Relaxed structures: TaTi2SnSe8

Hydrostatic pressure was applied to TaTi2SnSe8. The atoms and the lattice relaxed at each pressure.

TaTi2SnSe8 (P2/m), relaxed in r2SCAN+D3(BJ) (VASP):
{"group": "P2/m", "cell": {"a": 6.452, "b": 3.599, "c": 12.145, "beta": 90.38}, "sites": [["Se", "2m", 0.3144, 0, 0.1313], ["Se", "2m", 0.3327, 0, 0.6212], ["Se", "2n", 0.1557, 0.5, 0.8704], ["Se", "2n", 0.1671, 0.5, 0.3788], ["Sn", "1e", 0.5, 0.5, 0], ["Ta", "1a", 0, 0, 0], ["Ti", "1c", 0, 0, 0.5], ["Ti", "1h", 0.5, 0.5, 0.5]]}

TaTi2SnSe8 (P2/m), at 1 GPa, relaxed in r2SCAN+D3(BJ) (VASP):
{"group": "P2/m", "cell": {"a": 6.422, "b": 3.58, "c": 11.918, "beta": 90.4}, "sites": [["Se", "2m", 0.3148, 0, 0.1339], ["Se", "2m", 0.3326, 0, 0.6236], ["Se", "2n", 0.1558, 0.5, 0.8676], ["Se", "2n", 0.1671, 0.5, 0.3764], ["Sn", "1e", 0.5, 0.5, 0], ["Ta", "1a", 0, 0, 0], ["Ti", "1c", 0, 0, 0.5], ["Ti", "1h", 0.5, 0.5, 0.5]]}

TaTi2SnSe8 (P2/m), at 1 GPa, relaxed in PBE+D3(BJ) (VASP):
{"group": "P2/m", "cell": {"a": 6.388, "b": 3.541, "c": 11.62, "beta": 90.45}, "sites": [["Se", "2m", 0.3125, 0, 0.1404], ["Se", "2m", 0.3318, 0, 0.6285], ["Se", "2n", 0.155, 0.5, 0.8616], ["Se", "2n", 0.1677, 0.5, 0.3711], ["Sn", "1e", 0.5, 0.5, 0], ["Ta", "1a", 0, 0, 0], ["Ti", "1c", 0, 0, 0.5], ["Ti", "1h", 0.5, 0.5, 0.5]]}

TaTi2SnSe8 (P2/m), at 2 GPa, relaxed in r2SCAN+D3(BJ) (VASP):
{"group": "P2/m", "cell": {"a": 6.395, "b": 3.564, "c": 11.752, "beta": 90.41}, "sites": [["Se", "2m", 0.3153, 0, 0.1359], ["Se", "2m", 0.3325, 0, 0.6254], ["Se", "2n", 0.156, 0.5, 0.8656], ["Se", "2n", 0.1672, 0.5, 0.3745], ["Sn", "1e", 0.5, 0.5, 0], ["Ta", "1a", 0, 0, 0], ["Ti", "1c", 0, 0, 0.5], ["Ti", "1h", 0.5, 0.5, 0.5]]}

TaTi2SnSe8 (P2/m), at 2 GPa, relaxed in PBE+D3(BJ) (VASP):
{"group": "P2/m", "cell": {"a": 6.358, "b": 3.524, "c": 11.489, "beta": 90.48}, "sites": [["Se", "2m", 0.3129, 0, 0.1422], ["Se", "2m", 0.3319, 0, 0.6301], ["Se", "2n", 0.1551, 0.5, 0.8597], ["Se", "2n", 0.1677, 0.5, 0.3695], ["Sn", "1e", 0.5, 0.5, 0], ["Ta", "1a", 0, 0, 0], ["Ti", "1c", 0, 0, 0.5], ["Ti", "1h", 0.5, 0.5, 0.5]]}

TaTi2SnSe8 (P2/m), at 4 GPa, relaxed in r2SCAN+D3(BJ) (VASP):
{"group": "P2/m", "cell": {"a": 6.345, "b": 3.534, "c": 11.505, "beta": 90.45}, "sites": [["Se", "2m", 0.3159, 0, 0.139], ["Se", "2m", 0.3324, 0, 0.6283], ["Se", "2n", 0.1562, 0.5, 0.8623], ["Se", "2n", 0.1673, 0.5, 0.3716], ["Sn", "1e", 0.5, 0.5, 0], ["Ta", "1a", 0, 0, 0], ["Ti", "1c", 0, 0, 0.5], ["Ti", "1h", 0.5, 0.5, 0.5]]}

TaTi2SnSe8 (P2/m), at 4 GPa, relaxed in PBE+D3(BJ) (VASP):
{"group": "P2/m", "cell": {"a": 6.298, "b": 3.494, "c": 11.305, "beta": 90.5}, "sites": [["Se", "2m", 0.3137, 0, 0.1448], ["Se", "2m", 0.3319, 0, 0.6324], ["Se", "2n", 0.1553, 0.5, 0.8569], ["Se", "2n", 0.1676, 0.5, 0.3671], ["Sn", "1e", 0.5, 0.5, 0], ["Ta", "1a", 0, 0, 0], ["Ti", "1c", 0, 0, 0.5], ["Ti", "1h", 0.5, 0.5, 0.5]]}
